Relaxed structures: W6Fe7

Films of W6Fe7 with (10-11) faces were cut to different thicknesses. Each has the bulk's composition, and bare surfaces. The in-plane lattice was held at the bulk's, and all atoms relaxed.

The (10-11) surface of W6Fe7 (R-3m), 4.0 Å film, spin-polarized, relaxed in PBEsol:
13
Lattice="4.6934 0 0 -2.3467 8.6501 0 0 0 16.6181" pbc="T T F"
Fe 2.347 2.314 6.615
W 0 3.468 6.803
W 0 0.869 7.132
W 2.347 4.739 7.75
Fe -1.166 7.199 7.796
Fe 1.166 7.199 7.796
Fe 2.347 0.636 8.309
Fe 1.181 2.724 8.822
Fe 3.512 2.724 8.822
W 0 5.184 8.868
W 0 0.404 9.486
W 2.347 6.455 9.815
Fe 0 7.609 10.003

The (10-11) surface of W6Fe7 (R-3m), 4.0 Å film, spin-polarized, relaxed in r2SCAN (doubtful):
13
Lattice="4.777 0 0 -2.3885 8.8334 0 0 0 16.6181" pbc="T T F"
Fe 2.388 2.406 6.663
W 0 3.745 6.9
W 0 1.025 7.18
Fe -1.206 7.359 7.579
Fe 1.206 7.359 7.579
W 2.388 4.798 7.735
Fe 2.388 0.65 8.309
W 0 5.335 8.883
Fe 1.182 2.774 9.039
Fe 3.595 2.774 9.039
W 0 0.274 9.438
W 2.388 6.388 9.718
Fe 0 7.728 9.955

The (10-11) surface of W6Fe7 (R-3m), 8.0 Å film, spin-polarized, relaxed in PBEsol:
26
Lattice="4.6934 0 0 -2.3467 8.6501 0 0 0 20.6324" pbc="T T F"
Fe 2.347 2.439 6.6
W 0 3.606 6.747
W 0 0.907 7.239
W 2.347 4.799 7.709
Fe -1.2 7.193 7.902
Fe 1.2 7.193 7.902
Fe 2.347 0.59 8.258
Fe 1.182 2.649 8.668
Fe 3.511 2.649 8.668
W 0 5.086 8.988
W 0 0.484 9.772
Fe 0 7.593 9.924
W 2.347 6.532 10.098
W 2.347 4.027 10.534
Fe 0 2.967 10.709
W 2.347 1.425 10.861
W 0 5.474 11.644
Fe -1.182 7.911 11.964
Fe 1.182 7.911 11.964
Fe 0 1.319 12.375
Fe 1.2 3.366 12.73
Fe 3.493 3.366 12.73
W 2.347 5.76 12.923
W 2.347 1.002 13.394
W 0 6.953 13.886
Fe 2.347 8.121 14.033

The (10-11) surface of W6Fe7 (R-3m), 8.0 Å film, spin-polarized, relaxed in r2SCAN (doubtful):
26
Lattice="4.777 0 0 -2.3885 8.8334 0 0 0 20.6324" pbc="T T F"
Fe 2.388 2.44 6.448
W 0 3.892 6.772
W 0 1.013 7.156
W 2.388 4.85 7.718
Fe -1.209 7.318 7.678
Fe 1.209 7.318 7.678
Fe 2.388 0.612 8.098
Fe 1.197 2.688 8.719
Fe 3.58 2.688 8.719
W 0 5.094 9.036
W 0 0.458 9.732
Fe 0 7.753 9.808
W 2.388 6.617 10.022
W 2.388 4.166 10.61
Fe 0 3.031 10.825
W 2.388 1.491 10.901
W 0 5.69 11.596
Fe -1.197 8.095 11.913
Fe 1.197 8.095 11.913
Fe 0 1.337 12.534
W 2.388 5.933 12.915
Fe 1.209 3.465 12.955
Fe 3.568 3.465 12.955
W 2.388 0.937 13.476
W 0 6.891 13.86
Fe 2.388 8.344 14.184

The (10-11) surface of W6Fe7 (R-3m), 12.0 Å film, spin-polarized, relaxed in PBEsol:
39
Lattice="4.6934 0 0 -2.3467 8.6501 0 0 0 24.6468" pbc="T T F"
Fe 2.347 2.45 6.582
W 0 3.604 6.75
W 0 0.897 7.251
W 2.347 4.803 7.704
Fe -1.2 7.193 7.902
Fe 1.2 7.193 7.902
Fe 2.347 0.596 8.268
Fe 1.189 2.635 8.661
Fe 3.505 2.635 8.661
W 0 5.082 8.982
W 0 0.472 9.786
Fe 0 7.592 9.904
W 2.347 6.522 10.119
W 2.347 4.025 10.536
Fe 0 2.976 10.658
W 2.347 1.429 10.946
W 0 5.454 11.654
Fe -1.161 7.889 11.949
Fe 1.161 7.889 11.949
Fe 0 1.273 12.323
Fe 1.186 3.306 12.698
Fe 3.508 3.306 12.698
W 2.347 5.742 12.993
W 2.347 1.117 13.701
Fe 2.347 8.22 13.988
W 0 7.171 14.11
W 0 4.674 14.528
Fe 2.347 3.604 14.743
W 0 2.074 14.861
W 2.347 6.114 15.665
Fe -1.158 8.56 15.985
Fe 1.158 8.56 15.985
Fe 2.347 1.95 16.378
Fe 1.146 4.003 16.744
Fe 3.547 4.003 16.744
W 0 6.393 16.943
W 0 1.649 17.395
W 2.347 7.592 17.897
Fe 2.347 0.096 18.064

The (10-11) surface of W6Fe7 (R-3m), 12.0 Å film, spin-polarized, relaxed in r2SCAN (doubtful):
39
Lattice="4.777 0 0 -2.3885 8.8334 0 0 0 24.6468" pbc="T T F"
Fe 2.388 2.437 6.391
W 0 3.914 6.726
W 0 0.982 7.112
W 2.388 4.88 7.658
Fe -1.206 7.315 7.672
Fe 1.206 7.315 7.672
Fe 2.388 0.603 8.068
Fe 1.199 2.69 8.634
Fe 3.578 2.69 8.634
W 0 5.128 8.999
W 0 0.464 9.665
Fe 0 7.752 9.825
W 2.388 6.65 10.019
W 2.388 4.193 10.499
Fe 0 3.054 10.688
W 2.388 1.489 10.871
W 0 5.654 11.653
Fe -1.175 8.063 11.9
Fe 1.175 8.063 11.9
Fe 0 1.3 12.323
Fe 1.214 3.37 12.747
Fe 3.563 3.37 12.747
W 2.388 5.779 12.994
W 2.388 1.11 13.776
Fe 2.388 8.379 13.958
W 0 7.24 14.148
W 0 4.783 14.628
Fe 2.388 3.681 14.822
W 0 2.136 14.982
W 2.388 6.305 15.648
Fe -1.19 8.743 16.013
Fe 1.19 8.743 16.013
Fe 2.388 1.997 16.579
Fe 1.182 4.118 16.974
Fe 3.595 4.118 16.974
W 0 6.553 16.989
W 0 1.618 17.535
W 2.388 7.52 17.921
Fe 2.388 0.162 18.256
